Relaxed structures: Cu2ZnGeTe4

Hydrostatic pressure was applied to Cu2ZnGeTe4. The atoms and the lattice relaxed at each pressure.

Cu2ZnGeTe4 (I-4), relaxed in PBEsol+U (VASP):
{"group": "I-4", "cell": {"a": 5.984, "c": 11.862}, "sites": [["Cu", "2a", 0, 0, 0], ["Cu", "2d", 0, 0.5, 0.75], ["Ge", "2c", 0, 0.5, 0.25], ["Te", "8g", 0.2407, 0.2503, 0.8774], ["Zn", "2b", 0, 0, 0.5]]}

Cu2ZnGeTe4 (I-4), relaxed in vdW-DF2 (VASP):
{"group": "I-4", "cell": {"a": 6.295, "c": 12.56}, "sites": [["Cu", "2a", 0, 0, 0], ["Cu", "2d", 0, 0.5, 0.75], ["Ge", "2c", 0, 0.5, 0.25], ["Te", "8g", 0.2382, 0.2502, 0.8767], ["Zn", "2b", 0, 0, 0.5]]}

Cu2ZnGeTe4 (I-4), at 1.5 GPa, relaxed in r2SCAN (VASP):
{"group": "I-4", "cell": {"a": 5.972, "c": 11.885}, "sites": [["Cu", "2a", 0, 0, 0], ["Cu", "2d", 0, 0.5, 0.75], ["Ge", "2c", 0, 0.5, 0.25], ["Te", "8g", 0.2389, 0.2493, 0.8764], ["Zn", "2b", 0, 0, 0.5]]}

Cu2ZnGeTe4 (I-4), at 1.5 GPa, relaxed in PBEsol (GPAW):
{"group": "I-4", "cell": {"a": 5.924, "c": 11.796}, "sites": [["Cu", "2a", 0, 0, 0], ["Cu", "2d", 0, 0.5, 0.75], ["Ge", "2c", 0, 0.5, 0.25], ["Te", "8g", 0.2367, 0.251, 0.877], ["Zn", "2b", 0, 0, 0.5]]}

Cu2ZnGeTe4 (I-4), at 1.5 GPa, relaxed in vdW-DF2 (VASP):
{"group": "I-4", "cell": {"a": 6.218, "c": 12.398}, "sites": [["Cu", "2a", 0, 0, 0], ["Cu", "2d", 0, 0.5, 0.75], ["Ge", "2c", 0, 0.5, 0.25], ["Te", "8g", 0.238, 0.2505, 0.8768], ["Zn", "2b", 0, 0, 0.5]]}

Cu2ZnGeTe4 (I-4), at 3 GPa, relaxed in r2SCAN (VASP):
{"group": "I-4", "cell": {"a": 5.925, "c": 11.792}, "sites": [["Cu", "2a", 0, 0, 0], ["Cu", "2d", 0, 0.5, 0.75], ["Ge", "2c", 0, 0.5, 0.25], ["Te", "8g", 0.2387, 0.2495, 0.8764], ["Zn", "2b", 0, 0, 0.5]]}

Cu2ZnGeTe4 (I-4), at 3 GPa, relaxed in PBEsol (GPAW):
{"group": "I-4", "cell": {"a": 5.881, "c": 11.703}, "sites": [["Cu", "2a", 0, 0, 0], ["Cu", "2d", 0, 0.5, 0.75], ["Ge", "2c", 0, 0.5, 0.25], ["Te", "8g", 0.2367, 0.2512, 0.877], ["Zn", "2b", 0, 0, 0.5]]}

Cu2ZnGeTe4 (I-4), at 3 GPa, relaxed in vdW-DF2 (VASP):
{"group": "I-4", "cell": {"a": 6.153, "c": 12.263}, "sites": [["Cu", "2a", 0, 0, 0], ["Cu", "2d", 0, 0.5, 0.75], ["Ge", "2c", 0, 0.5, 0.25], ["Te", "8g", 0.2379, 0.2508, 0.8769], ["Zn", "2b", 0, 0, 0.5]]}

Cu2ZnGeTe4 (I-4), at 4.5 GPa, relaxed in r2SCAN (VASP):
{"group": "I-4", "cell": {"a": 5.884, "c": 11.71}, "sites": [["Cu", "2a", 0, 0, 0], ["Cu", "2d", 0, 0.5, 0.75], ["Ge", "2c", 0, 0.5, 0.25], ["Te", "8g", 0.2385, 0.2499, 0.8765], ["Zn", "2b", 0, 0, 0.5]]}

Cu2ZnGeTe4 (I-4), at 4.5 GPa, relaxed in PBEsol (GPAW):
{"group": "I-4", "cell": {"a": 5.843, "c": 11.621}, "sites": [["Cu", "2a", 0, 0, 0], ["Cu", "2d", 0, 0.5, 0.75], ["Ge", "2c", 0, 0.5, 0.25], ["Te", "8g", 0.2367, 0.2514, 0.8771], ["Zn", "2b", 0, 0, 0.5]]}

Cu2ZnGeTe4 (I-4), at 4.5 GPa, relaxed in vdW-DF2 (VASP):
{"group": "I-4", "cell": {"a": 6.097, "c": 12.143}, "sites": [["Cu", "2a", 0, 0, 0], ["Cu", "2d", 0, 0.5, 0.75], ["Ge", "2c", 0, 0.5, 0.25], ["Te", "8g", 0.2378, 0.251, 0.8769], ["Zn", "2b", 0, 0, 0.5]]}

Cu2ZnGeTe4 (I-4), at 6 GPa, relaxed in r2SCAN (VASP):
{"group": "I-4", "cell": {"a": 5.847, "c": 11.635}, "sites": [["Cu", "2a", 0, 0, 0], ["Cu", "2d", 0, 0.5, 0.75], ["Ge", "2c", 0, 0.5, 0.25], ["Te", "8g", 0.2383, 0.2501, 0.8766], ["Zn", "2b", 0, 0, 0.5]]}

Cu2ZnGeTe4 (I-4), at 6 GPa, relaxed in PBEsol (GPAW):
{"group": "I-4", "cell": {"a": 5.808, "c": 11.547}, "sites": [["Cu", "2a", 0, 0, 0], ["Cu", "2d", 0, 0.5, 0.75], ["Ge", "2c", 0, 0.5, 0.25], ["Te", "8g", 0.2367, 0.2517, 0.8772], ["Zn", "2b", 0, 0, 0.5]]}

Cu2ZnGeTe4 (I-4), at 6 GPa, relaxed in PBEsol+U (VASP):
{"group": "I-4", "cell": {"a": 5.807, "c": 11.505}, "sites": [["Cu", "2a", 0, 0, 0], ["Cu", "2d", 0, 0.5, 0.75], ["Ge", "2c", 0, 0.5, 0.25], ["Te", "8g", 0.2387, 0.2522, 0.8778], ["Zn", "2b", 0, 0, 0.5]]}

Cu2ZnGeTe4 (I-4), at 6 GPa, relaxed in vdW-DF2 (VASP):
{"group": "I-4", "cell": {"a": 6.046, "c": 12.042}, "sites": [["Cu", "2a", 0, 0, 0], ["Cu", "2d", 0, 0.5, 0.75], ["Ge", "2c", 0, 0.5, 0.25], ["Te", "8g", 0.2377, 0.2513, 0.877], ["Zn", "2b", 0, 0, 0.5]]}
